Relaxed structures: Ba4CaNb3O12

In Ba4CaNb3O12, one Nb atom in 6 was replaced by Zr or Ta. All runs used one cell of 40 atoms, in which the atoms and the lattice relaxed.

Ba4CaNb3O12 (Im-3m), relaxed in r2SCAN (VASP):
{"group": "Im-3m", "cell": {"a": 8.331}, "sites": [["Ba", "8c", 0.25, 0.25, 0.25], ["Ca", "2a", 0, 0, 0], ["Nb", "6b", 0, 0, 0.5], ["O", "12d", 0, 0.25, 0.5], ["O", "12e", 0, 0, 0.269]]}

Ba4CaNb3O12 (Im-3m), relaxed in PBEsol (VASP):
{"group": "Im-3m", "cell": {"a": 8.274}, "sites": [["Ba", "8c", 0.25, 0.25, 0.25], ["Ca", "2a", 0, 0, 0], ["Nb", "6b", 0, 0, 0.5], ["O", "12d", 0, 0.25, 0.5], ["O", "12e", 0, 0, 0.2679]]}

Zr substituting for Nb in Ba4CaNb3O12 (Im-3m), 1 in 6, relaxed in r2SCAN (VASP):
{"group": "P4/mmm", "cell": {"a": 8.358, "c": 8.371}, "sites": [["Ba", "8r", 0.2499, 0.2499, 0.2499], ["Ca", "1a", 0, 0, 0], ["Ca", "1d", 0.5, 0.5, 0.5], ["Nb", "1c", 0.5, 0.5, 0], ["Nb", "2e", 0, 0.5, 0.5], ["Nb", "2f", 0, 0.5, 0], ["O", "2g", 0, 0, 0.2621], ["O", "2h", 0.5, 0.5, 0.2305], ["O", "4i", 0, 0.5, 0.2502], ["O", "4l", 0, 0.2712, 0], ["O", "4m", 0, 0.2584, 0.5], ["O", "4n", 0.2508, 0.5, 0], ["O", "4o", 0.2307, 0.5, 0.5], ["Zr", "1b", 0, 0, 0.5]]}

Zr substituting for Nb in Ba4CaNb3O12 (Im-3m), 1 in 6, relaxed in PBEsol (VASP):
{"group": "P4/mmm", "cell": {"a": 8.303, "c": 8.312}, "sites": [["Ba", "8r", 0.2497, 0.2497, 0.2498], ["Ca", "1a", 0, 0, 0], ["Ca", "1d", 0.5, 0.5, 0.5], ["Nb", "1c", 0.5, 0.5, 0], ["Nb", "2e", 0, 0.5, 0.5], ["Nb", "2f", 0, 0.5, 0], ["O", "2g", 0, 0, 0.2612], ["O", "2h", 0.5, 0.5, 0.2315], ["O", "4i", 0, 0.5, 0.2499], ["O", "4l", 0, 0.2699, 0], ["O", "4m", 0, 0.2581, 0.5], ["O", "4n", 0.2504, 0.5, 0], ["O", "4o", 0.2316, 0.5, 0.5], ["Zr", "1b", 0, 0, 0.5]]}

Ta substituting for Nb in Ba4CaNb3O12 (Im-3m), 1 in 6, relaxed in r2SCAN (VASP):
{"group": "P4/mmm", "cell": {"a": 8.327, "c": 8.345}, "sites": [["Ba", "8r", 0.2501, 0.2501, 0.2481], ["Ca", "1a", 0, 0, 0], ["Ca", "1d", 0.5, 0.5, 0.5], ["Nb", "1c", 0.5, 0.5, 0], ["Nb", "2e", 0, 0.5, 0.5], ["Nb", "2f", 0, 0.5, 0], ["O", "2g", 0, 0, 0.2684], ["O", "2h", 0.5, 0.5, 0.2314], ["O", "4i", 0, 0.5, 0.2502], ["O", "4l", 0, 0.2686, 0], ["O", "4m", 0, 0.2469, 0.5], ["O", "4n", 0.25, 0.5, 0], ["O", "4o", 0.2303, 0.5, 0.5], ["Ta", "1b", 0, 0, 0.5]]}

Ta substituting for Nb in Ba4CaNb3O12 (Im-3m), 1 in 6, relaxed in PBEsol (VASP):
{"group": "P4/mmm", "cell": {"a": 8.271, "c": 8.286}, "sites": [["Ba", "8r", 0.2504, 0.2504, 0.2482], ["Ca", "1a", 0, 0, 0], ["Ca", "1d", 0.5, 0.5, 0.5], ["Nb", "1c", 0.5, 0.5, 0], ["Nb", "2e", 0, 0.5, 0.5], ["Nb", "2f", 0, 0.5, 0], ["O", "2g", 0, 0, 0.2672], ["O", "2h", 0.5, 0.5, 0.2325], ["O", "4i", 0, 0.5, 0.2504], ["O", "4l", 0, 0.2676, 0], ["O", "4m", 0, 0.2479, 0.5], ["O", "4n", 0.25, 0.5, 0], ["O", "4o", 0.2316, 0.5, 0.5], ["Ta", "1b", 0, 0, 0.5]]}
